Relaxed structures: Ca2MnPt4Ga3

One point defect at a time was put into Ca2MnPt4Ga3: Ga-on-Pt antisite (site 1 of 3); Ca-on-Pt antisite (site 2 of 3); N interstitial. The perfect cell has 30 atoms. Its lattice was held, and the atoms relaxed.

Ca2MnPt4Ga3 (P-4m2), spin-polarized, relaxed in r2SCAN:
{"group": "P-4m2", "cell": {"a": 4.095, "c": 11.097}, "sites": [["Ca", "2g", 0, 0.5, 0.7479], ["Ga", "1b", 0.5, 0.5, 0], ["Ga", "2g", 0, 0.5, 0.3673], ["Mn", "1a", 0, 0, 0], ["Pt", "1c", 0.5, 0.5, 0.5], ["Pt", "1d", 0, 0, 0.5], ["Pt", "2g", 0, 0.5, 0.1434]]}

Ca2MnPt4Ga3 (P-4m2), spin-polarized, relaxed in PBEsol:
{"group": "P-4m2", "cell": {"a": 4.057, "c": 11.031}, "sites": [["Ca", "2g", 0, 0.5, 0.7496], ["Ga", "1b", 0.5, 0.5, 0], ["Ga", "2g", 0, 0.5, 0.3654], ["Mn", "1a", 0, 0, 0], ["Pt", "1c", 0.5, 0.5, 0.5], ["Pt", "1d", 0, 0, 0.5], ["Pt", "2g", 0, 0.5, 0.1417]]}

A neutral Ga-on-Pt antisite (site 1 of 3) in Ca2MnPt4Ga3 (P-4m2), 30-atom cell, spin-polarized, relaxed in r2SCAN:
{"group": "C222", "cell": {"a": 5.791, "b": 17.374, "c": 11.097}, "sites": [["Ca", "4k", 0.25, 0.25, 0.7445], ["Ca", "8l", 0.2481, 0.4165, 0.2519], ["Ga", "2b", 0, 0.5, 0], ["Ga", "2c", 0, 0.5, 0.5], ["Ga", "4g", 0, 0.1677, 0], ["Ga", "4k", 0.25, 0.25, 0.37], ["Ga", "8l", 0.2452, 0.0832, 0.636], ["Mn", "2a", 0, 0, 0], ["Mn", "4g", 0, 0.3324, 0], ["Pt", "2d", 0, 0, 0.5], ["Pt", "4h", 0, 0.1652, 0.5], ["Pt", "4h", 0, 0.3354, 0.5], ["Pt", "4k", 0.25, 0.25, 0.1452], ["Pt", "8l", 0.248, 0.0844, 0.8589]]}

A neutral Ga-on-Pt antisite (site 1 of 3) in Ca2MnPt4Ga3 (P-4m2), 30-atom cell, spin-polarized, relaxed in PBEsol:
{"group": "C222", "cell": {"a": 5.738, "b": 17.213, "c": 11.031}, "sites": [["Ca", "4k", 0.25, 0.25, 0.7471], ["Ca", "8l", 0.2481, 0.4166, 0.249], ["Ga", "2b", 0, 0.5, 0], ["Ga", "2c", 0, 0.5, 0.5], ["Ga", "4g", 0, 0.1681, 0], ["Ga", "4k", 0.25, 0.25, 0.3676], ["Ga", "8l", 0.2445, 0.0834, 0.6386], ["Mn", "2a", 0, 0, 0], ["Mn", "4g", 0, 0.3323, 0], ["Pt", "2d", 0, 0, 0.5], ["Pt", "4h", 0, 0.1653, 0.5], ["Pt", "4h", 0, 0.3356, 0.5], ["Pt", "4k", 0.25, 0.25, 0.1437], ["Pt", "8l", 0.2479, 0.0844, 0.8608]]}

A neutral Ca-on-Pt antisite (site 2 of 3) in Ca2MnPt4Ga3 (P-4m2), 30-atom cell, spin-polarized, relaxed in r2SCAN:
{"group": "C222", "cell": {"a": 5.791, "b": 17.374, "c": 11.097}, "sites": [["Ca", "2d", 0, 0, 0.5], ["Ca", "4k", 0.25, 0.25, 0.7519], ["Ca", "8l", 0.2462, 0.0856, 0.2415], ["Ga", "2b", 0, 0.5, 0], ["Ga", "4g", 0, 0.1682, 0], ["Ga", "4k", 0.25, 0.25, 0.3688], ["Ga", "8l", 0.2229, 0.4088, 0.6436], ["Mn", "2a", 0, 0, 0], ["Mn", "4g", 0, 0.3317, 0], ["Pt", "2c", 0, 0.5, 0.5], ["Pt", "4h", 0, 0.1652, 0.5], ["Pt", "4h", 0, 0.3338, 0.5], ["Pt", "4k", 0.25, 0.25, 0.1438], ["Pt", "8l", 0.2497, 0.0843, 0.8619]]}

A neutral Ca-on-Pt antisite (site 2 of 3) in Ca2MnPt4Ga3 (P-4m2), 30-atom cell, spin-polarized, relaxed in PBEsol:
{"group": "C222", "cell": {"a": 5.738, "b": 17.213, "c": 11.031}, "sites": [["Ca", "2d", 0, 0, 0.5], ["Ca", "4k", 0.25, 0.25, 0.7545], ["Ca", "8l", 0.2461, 0.0854, 0.2397], ["Ga", "2b", 0, 0.5, 0], ["Ga", "4g", 0, 0.1683, 0], ["Ga", "4k", 0.25, 0.25, 0.3661], ["Ga", "8l", 0.2234, 0.4088, 0.645], ["Mn", "2a", 0, 0, 0], ["Mn", "4g", 0, 0.3319, 0], ["Pt", "2c", 0, 0.5, 0.5], ["Pt", "4h", 0, 0.1656, 0.5], ["Pt", "4h", 0, 0.3334, 0.5], ["Pt", "4k", 0.25, 0.25, 0.1421], ["Pt", "8l", 0.249, 0.084, 0.8635]]}

A neutral N interstitial in Ca2MnPt4Ga3 (P-4m2), 30-atom cell, spin-polarized, relaxed in r2SCAN:
31
Lattice="4.095 4.095 0 -8.19 4.095 0 0 0 11.097" pbc="T T T"
Mn -3.983 4.115 0.004
Mn 0.02 4.075 0.004
Pt -5.975 4.125 1.571
Pt -1.981 4.095 1.599
Pt 2.012 4.065 1.571
N -8.124 4.095 1.764
Ca -4.029 2.048 2.753
Ca 0.043 2.062 2.815
Ca -4.006 6.128 2.815
Ga -6.03 4.1 4.089
Ga -1.981 4.095 4.089
Ga 2.067 4.091 4.089
Pt -1.988 2.04 5.541
Pt -8.124 4.095 5.529
Pt -6.076 6.143 5.541
Pt -1.975 6.15 5.541
Pt -4.01 4.098 5.58
Pt 0.048 4.092 5.58
Ga -4.029 2.048 7.024
Ga 0.063 2.03 7.012
Ga -4.026 6.16 7.012
Ca -6.065 4.108 8.301
Ca -1.981 4.095 8.284
Ca 2.102 4.082 8.301
Pt -4.029 2.048 9.497
Pt 0.032 2.042 9.488
Pt -3.995 6.148 9.488
Ga -6.076 6.143 11.022
Ga -2.015 2.037 11.08
Mn -8.124 4.095 11.054
Ga -1.948 6.153 11.08

A neutral N interstitial in Ca2MnPt4Ga3 (P-4m2), 30-atom cell, spin-polarized, relaxed in PBEsol:
31
Lattice="4.0571 4.0571 0 -8.1143 4.0571 0 0 0 11.0306" pbc="T T T"
Mn 0.02 4.047 0.015
Mn -3.946 4.067 0.015
Pt 1.999 4.024 1.543
Pt -5.925 4.09 1.543
Pt -1.963 4.057 1.581
N -8.049 4.057 1.652
Ca -3.992 2.029 2.74
Ca 0.04 2.04 2.783
Ca -3.966 6.074 2.783
Ga 2.051 4.05 4.042
Ga -5.977 4.065 4.042
Ga -1.963 4.057 4.051
Pt -1.969 2.019 5.514
Pt 0.051 4.047 5.548
Pt -8.049 4.057 5.486
Pt -3.977 4.067 5.548
Pt -6.02 6.086 5.518
Pt -1.957 6.095 5.514
Ga -3.992 2.029 7.002
Ga 0.062 2.001 7.004
Ga -3.988 6.113 7.004
Ca -1.963 4.057 8.245
Ca 2.078 4.044 8.27
Ca -6.005 4.071 8.27
Pt -3.992 2.029 9.464
Pt 0.027 2.038 9.464
Pt -3.953 6.076 9.464
Mn -8.049 4.057 10.938
Ga -1.994 2.026 11.028
Ga -6.02 6.086 10.953
Ga -1.932 6.089 11.028
